HfAl3B8 (P6/mmm)

This crystal was built from HfB2 (P6/mmm) by replacing 75% of the Hf by Al in an ordered pattern.

VASP relaxed the cell in PBEsol, with PBE PAW potentials (B, Al, Hf_pv), a 520 eV cutoff, Gaussian smearing of 0.1 eV. A copy was also relaxed with the machine-learned potential PET-OMAD-S.

Computing times, on virtual CPUs of a shared Intel Xeon server
Method | k-points | One run
PBEsol (VASP) | 9×6×6 | 42 s on 1 CPU
PET-OMAD-S | n/a | under 1 s on 1 CPU
One run is the wall time to compute the 12-atom cell from scratch, at fixed geometry with those k-points, plus any analysis of its bands, orbitals and charges, which differs between methods.

The thermal expansion is from quasi-harmonic theory to first order, for the perfect crystal. Against 85 measured crystals, PBEsol's mean coefficient was typically 8% off in insulators and 12% in metals, mostly too low, and one time in ten a quarter off or more. The phonons were computed in supercells, with k-meshes of their own and a smearing of 0.3 eV. The learned potential's expansion is only a rough guide: typically 10% off PBEsol's, and at times a third or more. A metal's electrons add a small part, which the learned potential leaves out. The heat capacity is that of harmonic phonons and any free electrons at the static lattice, with the work of expansion. Against 97 measured crystals, PBEsol's heat capacity was typically 1.5% off, and one time in ten 5% or more.

The crystal is hexagonal (P6/mmm). Its primitive cell in POSCAR format:
HfAl3B8
1.0
0 0 -3.3133
3.0317 -5.2511 0
-3.0317 -5.2511 0
B Al Hf
8 3 1
Direct
0.5 0.8382 0.8309
0.5 0.8333 0.3333
0.5 0.3309 0.8309
0.5 0.3309 0.3382
0.5 0.1667 0.6667
0.5 0.1618 0.1691
0.5 0.6691 0.6618
0.5 0.6691 0.1691
0 0 0
0 0 0.5
0 0.5 0.5
0 0.5 0

Property | Method and value
Formation energy (eV/atom) | PBEsol gives −0.246, PET-OMAD-S gives −0.251
Volume per atom (Å³) | PBEsol gives 8.79, PET-OMAD-S gives 8.84
Mean linear thermal expansion coefficient at 300 K (10⁻⁶/K) | PBEsol gives 8.74, PET-OMAD-S gives 8.81
Heat capacity at constant pressure at 300 K (J/(K·mol of atoms)) | PBEsol gives 16.4, PET-OMAD-S gives 16.3

It has no band gap in PBEsol, and the states at the Fermi level are mainly B p and Hf d.

At 0 K, PBEsol finds no imaginary vibration at the zone centre. Its PBEsol energy of mixing from HfB2 and AlB2 in the P6/mmm structure is +82 meV/atom.